Zn7S5Se2 (R3m)

Zn7S5Se2 was derived from Cd7S5Se2 (R3m; itself made from CdS by substitution) by replacing Cd by Zn.

Method
We optimised the atoms and lattice with plane-wave PBEsol in VASP, keeping the symmetry. For comparison we relaxed it with the machine-learned potential PET-OMat-S+D3(BJ).

Computing times, on virtual CPUs of a shared server
Method | k-points | One run
PBEsol (VASP) | 8×8×8 | 4.8 min on 12 CPUs
PET-OMat-S+D3(BJ) | n/a | under 1 s on 1 CPU
One run is the wall time to compute the 14-atom cell from scratch, at fixed geometry with those k-points, plus any analysis of its bands, orbitals and charges, which differs between methods.

The formation energy's elemental references include the S8 molecule.

Properties
Property | Method and value
Band gap (eV) | PBEsol gives 1.39
Formation energy (eV/atom) | PBEsol gives −0.763, PET-OMat-S+D3(BJ) gives −0.803
Volume per atom (Å³) | PBEsol gives 20.12, PET-OMat-S+D3(BJ) gives 20.34
Bulk modulus (GPa) | PET-OMat-S+D3(BJ) gives 72
Harmonic-mean electron mass (m_e) | PBEsol gives 0.144
Harmonic-mean hole mass (m_e) | PBEsol gives 0.38

In PBEsol the gap is direct; the valence edge is mainly Se p; the conduction edge is mainly Zn s and S s.

Stability
At 0 K, PET-OMat-S+D3(BJ) finds no imaginary vibration in a supercell of 56 atoms.

Structure
Trigonal, R3m (No. 160, hexagonal axes), with a = 3.845 Å, c = 65.990 Å
S 3a (0, 0, 0.0335), 3a (0, 0, 0.1810), 3a (0, 0, 0.8941), 3a (0, 0, 0.6072), 3a (0, 0, 0.3203)
Se 3a (0, 0, 0.7483), 3a (0, 0, 0.4655)
Zn 3a (0, 0, 0.9983), 3a (0, 0, 0.7113), 3a (0, 0, 0.4287), 3a (0, 0, 0.1459), 3a (0, 0, 0.8589), 3a (0, 0, 0.5720), 3a (0, 0, 0.2851)